Relaxed structures: TiSi2C3

In TiSi2C3, every Ti atom was replaced by Zr, Hf or Ta. Each began in the structure of TiSi2C3, and the atoms and the lattice relaxed within its symmetry.

HfSi2C3 (P3m1), unstable to distortion according to a learned potential, relaxed in PBE (VASP):
{"group": "P3m1", "cell": {"a": 3.242, "c": 16.221}, "sites": [["C", "1a", 0, 0, 0.362], ["C", "1a", 0, 0, 0.9018], ["C", "1b", "1/3", "2/3", 0.0535], ["C", "1b", "1/3", "2/3", 0.7102], ["C", "1c", "2/3", "1/3", 0.2081], ["C", "1c", "2/3", "1/3", 0.5165], ["Hf", "1b", "1/3", "2/3", 0.8447], ["Hf", "1c", "2/3", "1/3", 0.6544], ["Si", "1a", 0, 0, 0.0164], ["Si", "1a", 0, 0, 0.4809], ["Si", "1b", "1/3", "2/3", 0.1715], ["Si", "1c", "2/3", "1/3", 0.3261]]}

TaSi2C3 (P3m1), relaxed in PBE (VASP):
{"group": "P3m1", "cell": {"a": 3.184, "c": 16.099}, "sites": [["C", "1a", 0, 0, 0.3647], ["C", "1a", 0, 0, 0.8977], ["C", "1b", "1/3", "2/3", 0.0525], ["C", "1b", "1/3", "2/3", 0.71], ["C", "1c", "2/3", "1/3", 0.2089], ["C", "1c", "2/3", "1/3", 0.5203], ["Si", "1a", 0, 0, 0.0146], ["Si", "1a", 0, 0, 0.4846], ["Si", "1b", "1/3", "2/3", 0.1716], ["Si", "1c", "2/3", "1/3", 0.3279], ["Ta", "1b", "1/3", "2/3", 0.8385], ["Ta", "1c", "2/3", "1/3", 0.6548]]}

ZrSi2C3 (P3m1), held on the lattice of TiSi2C3, relaxed in PBE (VASP):
{"group": "P3m1", "cell": {"a": 3.165, "c": 15.735}, "sites": [["C", "1a", 0, 0, 0.3605], ["C", "1a", 0, 0, 0.9048], ["C", "1b", "1/3", "2/3", 0.0549], ["C", "1b", "1/3", "2/3", 0.71], ["C", "1c", "2/3", "1/3", 0.2081], ["C", "1c", "2/3", "1/3", 0.5126], ["Si", "1a", 0, 0, 0.0195], ["Si", "1a", 0, 0, 0.4794], ["Si", "1b", "1/3", "2/3", 0.173], ["Si", "1c", "2/3", "1/3", 0.3264], ["Zr", "1b", "1/3", "2/3", 0.8451], ["Zr", "1c", "2/3", "1/3", 0.6519]]}
